Relaxed structures: Ca6Ge2O

In Ca6Ge2O, one O atom in 4 was replaced by F or S. All runs used one cell of 36 atoms, in which the atoms and the lattice relaxed.

Ca6Ge2O (P21/c), relaxed in r2SCAN+D3(BJ):
{"group": "P2_1/c", "cell": {"a": 6.744, "b": 6.812, "c": 11.696, "beta": 125.16}, "sites": [["Ca", "4e", 0.1786, 0.0112, 0.2449], ["Ca", "4e", 0.2409, 0.7184, 0.0343], ["Ca", "4e", 0.3166, 0.2075, 0.0352], ["Ge", "4e", 0.2582, 0.0351, 0.7502], ["O", "2a", 0, 0, 0]]}

Ca6Ge2O (P21/c), relaxed in PBE0-1/3:
{"group": "P2_1/c", "cell": {"a": 6.799, "b": 6.881, "c": 11.803, "beta": 125.15}, "sites": [["Ca", "4e", 0.1796, 0.0112, 0.2443], ["Ca", "4e", 0.2387, 0.718, 0.0335], ["Ca", "4e", 0.3163, 0.2057, 0.0346], ["Ge", "4e", 0.2589, 0.036, 0.7502], ["O", "2a", 0, 0, 0]]}

Ca6Ge2O (P21/c), relaxed in HSE06:
{"group": "P2_1/c", "cell": {"a": 6.807, "b": 6.919, "c": 11.819, "beta": 125.12}, "sites": [["Ca", "4e", 0.177, 0.0127, 0.2442], ["Ca", "4e", 0.2376, 0.7161, 0.0349], ["Ca", "4e", 0.3197, 0.2033, 0.0361], ["Ge", "4e", 0.2601, 0.0401, 0.7503], ["O", "2a", 0, 0, 0]]}

F substituting for O in Ca6Ge2O (P21/c), 1 in 4, relaxed in r2SCAN:
{"group": "P-1", "cell": {"a": 9.789, "b": 9.803, "c": 11.76, "alpha": 113.39, "beta": 113.31, "gamma": 92.64}, "sites": [["Ca", "2i", 0.0119, 0.7205, 0.0416], ["Ca", "2i", 0.0295, 0.2386, 0.4572], ["Ca", "2i", 0.0915, 0.5679, 0.7436], ["Ca", "2i", 0.1775, 0.9853, 0.9534], ["Ca", "2i", 0.1814, 0.1589, 0.7576], ["Ca", "2i", 0.2239, 0.9299, 0.457], ["Ca", "2i", 0.2616, 0.5712, 0.5421], ["Ca", "2i", 0.3208, 0.5113, 0.0423], ["Ca", "2i", 0.3211, 0.3387, 0.2416], ["Ca", "2i", 0.4018, 0.9187, 0.2442], ["Ca", "2i", 0.4719, 0.2755, 0.5407], ["Ca", "2i", 0.486, 0.7779, 0.9551], ["F", "1f", 0.5, 0, 0.5], ["Ge", "2i", 0.1504, 0.0842, 0.2519], ["Ge", "2i", 0.1675, 0.6069, 0.2529], ["Ge", "2i", 0.3405, 0.8982, 0.7475], ["Ge", "2i", 0.3538, 0.4113, 0.7484], ["O", "1g", 0, 0.5, 0.5], ["O", "2i", 0.25, 0.2491, 0.9997]]}

F substituting for O in Ca6Ge2O (P21/c), 1 in 4, relaxed in PBEsol:
{"group": "P-1", "cell": {"a": 9.672, "b": 9.683, "c": 11.68, "alpha": 113.45, "beta": 113.45, "gamma": 92.11}, "sites": [["Ca", "2i", 0.0114, 0.7222, 0.0394], ["Ca", "2i", 0.0284, 0.239, 0.4593], ["Ca", "2i", 0.0919, 0.5716, 0.7439], ["Ca", "2i", 0.1775, 0.1584, 0.7571], ["Ca", "2i", 0.1815, 0.9853, 0.9555], ["Ca", "2i", 0.2245, 0.9326, 0.4585], ["Ca", "2i", 0.2616, 0.5679, 0.5404], ["Ca", "2i", 0.3165, 0.5112, 0.0402], ["Ca", "2i", 0.3247, 0.3388, 0.2422], ["Ca", "2i", 0.4023, 0.916, 0.2443], ["Ca", "2i", 0.4733, 0.2744, 0.5393], ["Ca", "2i", 0.4867, 0.776, 0.9575], ["F", "1f", 0.5, 0, 0.5], ["Ge", "2i", 0.1482, 0.0869, 0.2515], ["Ge", "2i", 0.1641, 0.6083, 0.2525], ["Ge", "2i", 0.3435, 0.896, 0.7479], ["Ge", "2i", 0.3561, 0.4083, 0.7491], ["O", "1g", 0, 0.5, 0.5], ["O", "2i", 0.25, 0.249, 0.9996]]}

F substituting for O in Ca6Ge2O (P21/c), 1 in 4, relaxed in r2SCAN+D3(BJ):
{"group": "P-1", "cell": {"a": 9.669, "b": 9.676, "c": 11.698, "alpha": 113.6, "beta": 113.57, "gamma": 91.72}, "sites": [["Ca", "2i", 0.0113, 0.723, 0.0383], ["Ca", "2i", 0.0272, 0.2388, 0.46], ["Ca", "2i", 0.0931, 0.5724, 0.7444], ["Ca", "2i", 0.1757, 0.1571, 0.7566], ["Ca", "2i", 0.1834, 0.9851, 0.9567], ["Ca", "2i", 0.2251, 0.9353, 0.4601], ["Ca", "2i", 0.2614, 0.5654, 0.5389], ["Ca", "2i", 0.3146, 0.5109, 0.039], ["Ca", "2i", 0.3267, 0.3396, 0.2428], ["Ca", "2i", 0.4013, 0.9137, 0.2439], ["Ca", "2i", 0.4749, 0.2736, 0.5379], ["Ca", "2i", 0.4866, 0.7751, 0.9584], ["F", "1f", 0.5, 0, 0.5], ["Ge", "2i", 0.1474, 0.0896, 0.2516], ["Ge", "2i", 0.1614, 0.6095, 0.2527], ["Ge", "2i", 0.3468, 0.8947, 0.7476], ["Ge", "2i", 0.3572, 0.4041, 0.7485], ["O", "1g", 0, 0.5, 0.5], ["O", "2i", 0.2501, 0.2489, 0.9997]]}

F substituting for O in Ca6Ge2O (P21/c), 1 in 4, relaxed in HSE06:
{"group": "P-1", "cell": {"a": 9.831, "b": 9.872, "c": 11.793, "alpha": 113.32, "beta": 113.22, "gamma": 92.86}, "sites": [["Ca", "2i", 0.0119, 0.72, 0.0417], ["Ca", "2i", 0.0308, 0.2386, 0.4578], ["Ca", "2i", 0.0911, 0.5695, 0.7434], ["Ca", "2i", 0.1761, 0.9854, 0.9533], ["Ca", "2i", 0.182, 0.1587, 0.7583], ["Ca", "2i", 0.2233, 0.9281, 0.4559], ["Ca", "2i", 0.261, 0.5724, 0.5425], ["Ca", "2i", 0.3208, 0.3392, 0.2409], ["Ca", "2i", 0.3218, 0.5114, 0.0421], ["Ca", "2i", 0.4022, 0.9183, 0.2441], ["Ca", "2i", 0.4704, 0.2768, 0.5408], ["Ca", "2i", 0.4858, 0.7781, 0.9548], ["F", "1f", 0.5, 0, 0.5], ["Ge", "2i", 0.1512, 0.0825, 0.252], ["Ge", "2i", 0.1695, 0.6068, 0.2528], ["Ge", "2i", 0.3379, 0.8978, 0.7473], ["Ge", "2i", 0.3532, 0.4143, 0.7491], ["O", "1g", 0, 0.5, 0.5], ["O", "2i", 0.2499, 0.249, 0.9995]]}

S substituting for O in Ca6Ge2O (P21/c), 1 in 4, relaxed in r2SCAN:
{"group": "P-1", "cell": {"a": 9.909, "b": 9.924, "c": 11.855, "alpha": 113.01, "beta": 113.31, "gamma": 93.18}, "sites": [["Ca", "2i", 0.0147, 0.8223, 0.0433], ["Ca", "2i", 0.0769, 0.7588, 0.5423], ["Ca", "2i", 0.0788, 0.5957, 0.7462], ["Ca", "2i", 0.1577, 0.1875, 0.7607], ["Ca", "2i", 0.2154, 0.0341, 0.4522], ["Ca", "2i", 0.2194, 0.5127, 0.0429], ["Ca", "2i", 0.2582, 0.467, 0.5418], ["Ca", "2i", 0.2778, 0.9878, 0.9498], ["Ca", "2i", 0.3362, 0.3106, 0.239], ["Ca", "2i", 0.4181, 0.7105, 0.4458], ["Ca", "2i", 0.4359, 0.9046, 0.2353], ["Ca", "2i", 0.4892, 0.6713, 0.9512], ["Ge", "2i", 0.0756, 0.1468, 0.2452], ["Ge", "2i", 0.0954, 0.6557, 0.2456], ["Ge", "2i", 0.3956, 0.8234, 0.7497], ["Ge", "2i", 0.41, 0.3511, 0.7506], ["O", "1g", 0, 0.5, 0.5], ["O", "2i", 0.2483, 0.2517, 0.001], ["S", "1f", 0.5, 0, 0.5]]}

S substituting for O in Ca6Ge2O (P21/c), 1 in 4, relaxed in PBEsol:
{"group": "P-1", "cell": {"a": 9.792, "b": 9.807, "c": 11.763, "alpha": 113.07, "beta": 113.28, "gamma": 92.89}, "sites": [["Ca", "2i", 0.0145, 0.8193, 0.0418], ["Ca", "2i", 0.0745, 0.759, 0.5413], ["Ca", "2i", 0.0803, 0.5947, 0.7459], ["Ca", "2i", 0.1583, 0.184, 0.7604], ["Ca", "2i", 0.2157, 0.0326, 0.4539], ["Ca", "2i", 0.221, 0.512, 0.0413], ["Ca", "2i", 0.2581, 0.4676, 0.5401], ["Ca", "2i", 0.2768, 0.9877, 0.9515], ["Ca", "2i", 0.3364, 0.3133, 0.2394], ["Ca", "2i", 0.4211, 0.7105, 0.4473], ["Ca", "2i", 0.4316, 0.9041, 0.2352], ["Ca", "2i", 0.4887, 0.6745, 0.9525], ["Ge", "2i", 0.077, 0.1452, 0.2451], ["Ge", "2i", 0.0975, 0.6555, 0.2457], ["Ge", "2i", 0.3943, 0.8255, 0.7492], ["Ge", "2i", 0.4089, 0.3526, 0.7506], ["O", "1g", 0, 0.5, 0.5], ["O", "2i", 0.2486, 0.2518, 0.0011], ["S", "1f", 0.5, 0, 0.5]]}

S substituting for O in Ca6Ge2O (P21/c), 1 in 4, relaxed in r2SCAN+D3(BJ):
{"group": "P-1", "cell": {"a": 9.807, "b": 9.815, "c": 11.791, "alpha": 113.21, "beta": 113.43, "gamma": 92.56}, "sites": [["Ca", "2i", 0.0146, 0.8179, 0.0409], ["Ca", "2i", 0.0734, 0.7592, 0.5406], ["Ca", "2i", 0.0819, 0.5959, 0.7467], ["Ca", "2i", 0.1571, 0.1835, 0.7597], ["Ca", "2i", 0.215, 0.0321, 0.4539], ["Ca", "2i", 0.2215, 0.5123, 0.0409], ["Ca", "2i", 0.2577, 0.4681, 0.5395], ["Ca", "2i", 0.2758, 0.9882, 0.9521], ["Ca", "2i", 0.3373, 0.3143, 0.2399], ["Ca", "2i", 0.4215, 0.7107, 0.4481], ["Ca", "2i", 0.4317, 0.9033, 0.2349], ["Ca", "2i", 0.4888, 0.6757, 0.9532], ["Ge", "2i", 0.0795, 0.145, 0.245], ["Ge", "2i", 0.0976, 0.6523, 0.2455], ["Ge", "2i", 0.394, 0.8277, 0.7497], ["Ge", "2i", 0.4062, 0.3535, 0.7506], ["O", "1g", 0, 0.5, 0.5], ["O", "2i", 0.2485, 0.2512, 0.0008], ["S", "1f", 0.5, 0, 0.5]]}

S substituting for O in Ca6Ge2O (P21/c), 1 in 4, relaxed in PBE0-1/3:
{"group": "P-1", "cell": {"a": 9.915, "b": 9.93, "c": 11.893, "alpha": 113.15, "beta": 113.4, "gamma": 92.86}, "sites": [["Ca", "2i", 0.0142, 0.82, 0.0418], ["Ca", "2i", 0.0751, 0.7583, 0.541], ["Ca", "2i", 0.0815, 0.5961, 0.7459], ["Ca", "2i", 0.157, 0.1848, 0.7606], ["Ca", "2i", 0.2158, 0.0336, 0.4535], ["Ca", "2i", 0.2201, 0.5129, 0.0412], ["Ca", "2i", 0.2576, 0.467, 0.5396], ["Ca", "2i", 0.2771, 0.9882, 0.9519], ["Ca", "2i", 0.3371, 0.3137, 0.2387], ["Ca", "2i", 0.4198, 0.7117, 0.4478], ["Ca", "2i", 0.4339, 0.9038, 0.2358], ["Ca", "2i", 0.4898, 0.6736, 0.9528], ["Ge", "2i", 0.0774, 0.1459, 0.2451], ["Ge", "2i", 0.0966, 0.6538, 0.2457], ["Ge", "2i", 0.3948, 0.8252, 0.7499], ["Ge", "2i", 0.4079, 0.3524, 0.7505], ["O", "1g", 0, 0.5, 0.5], ["O", "2i", 0.2487, 0.251, 0.0005], ["S", "1f", 0.5, 0, 0.5]]}

S substituting for O in Ca6Ge2O (P21/c), 1 in 4, relaxed in HSE06:
{"group": "P-1", "cell": {"a": 9.942, "b": 9.962, "c": 11.897, "alpha": 113.04, "beta": 113.31, "gamma": 93.19}, "sites": [["Ca", "2i", 0.0145, 0.8222, 0.043], ["Ca", "2i", 0.0768, 0.7585, 0.5419], ["Ca", "2i", 0.0798, 0.5957, 0.7458], ["Ca", "2i", 0.1576, 0.1864, 0.7608], ["Ca", "2i", 0.216, 0.0345, 0.4531], ["Ca", "2i", 0.219, 0.5131, 0.0422], ["Ca", "2i", 0.2581, 0.4664, 0.5408], ["Ca", "2i", 0.2782, 0.988, 0.9508], ["Ca", "2i", 0.3364, 0.3121, 0.2386], ["Ca", "2i", 0.4184, 0.7114, 0.4467], ["Ca", "2i", 0.435, 0.9045, 0.2356], ["Ca", "2i", 0.4896, 0.6715, 0.9519], ["Ge", "2i", 0.0756, 0.1469, 0.2453], ["Ge", "2i", 0.0956, 0.656, 0.2459], ["Ge", "2i", 0.3957, 0.8231, 0.7498], ["Ge", "2i", 0.4102, 0.3512, 0.7506], ["O", "1g", 0, 0.5, 0.5], ["O", "2i", 0.2485, 0.2513, 0.0006], ["S", "1f", 0.5, 0, 0.5]]}
